Orthorhombic Sn5S3Te2 from first principles

This crystal was modelled from Pb5S3Se2 (Immm; itself made from PbS by substitution) by replacing Pb by Mg, then replacing Se by Te, then replacing Mg by Sn.

We optimised the atoms and lattice with plane-wave r2SCAN in our DFT code, keeping the symmetry. For comparison we relaxed it with PBEsol (our DFT code), the machine-learned potential PET-MAD-S 1.6 and r2SCAN+rVV10 (our DFT code).

Computing times, on virtual CPUs of a shared AMD EPYC server
Method | k-points | One run
r2SCAN (our DFT code) | 6×6×6 | 89 s on 1 CPU
r2SCAN (VASP) | 6×6×6 | not given
PBEsol (our DFT code) | 6×6×6 | 65 s on 1 CPU
TASK (GPAW) | 6×6×6 | not given
r2SCAN+rVV10 (our DFT code) | 6×6×6 | 53 s on 1 CPU
PET-MAD-S 1.6 | n/a | under 1 s on 1 CPU
One run is the wall time to compute the 10-atom cell from scratch, at fixed geometry with those k-points, plus any analysis of its bands, orbitals and charges, which differs between methods.

A machine-learned potential finds that this structure, once disturbed, distorts and gains at least 23 meV per atom. The formation energy's elemental references include the S8 molecule.

The crystal is orthorhombic (Immm). Its primitive cell in fractional coordinates:
a, b, c = 4.255, 6.098, 11.271 Å; α, β, γ = 105.69°, 100.88°, 90°
S 0.9057 0.4057 0.8114
S 0.0943 0.5943 0.1886
S 0.5 0 0
Te 0.2994 0.7994 0.5987
Te 0.7006 0.2006 0.4013
Sn 0.092 0.092 0.1839
Sn 0.5 0.5 0
Sn 0.908 0.908 0.8161
Sn 0.3119 0.3119 0.6237
Sn 0.6881 0.6881 0.3763

Property | Method and value
Formation energy (eV/atom) | r2SCAN gives −0.313, PBEsol gives −0.363, PET-MAD-S 1.6 gives −0.333, r2SCAN+rVV10 gives −0.368
Volume per atom (Å³) | r2SCAN gives 27.60, PBEsol gives 26.58, PET-MAD-S 1.6 gives 27.87, r2SCAN+rVV10 gives 27.14
Highest TO phonon at Γ (cm⁻¹) | PBEsol gives 204, PET-MAD-S 1.6 gives 182

It has no band gap in r2SCAN.

The polar vibrations of monochalcogenides of Ge, Sn or Pb are sensitive to the pseudopotential, the basis and, with a narrow gap or none, the k-mesh. Under one functional, two programs can differ on them by tens of cm⁻¹, and even on whether the cell is stable, so a difference between methods needn't come from the functional. At 0 K, PBEsol finds it unstable, with imaginary vibration at the zone centre (down to 81i cm⁻¹).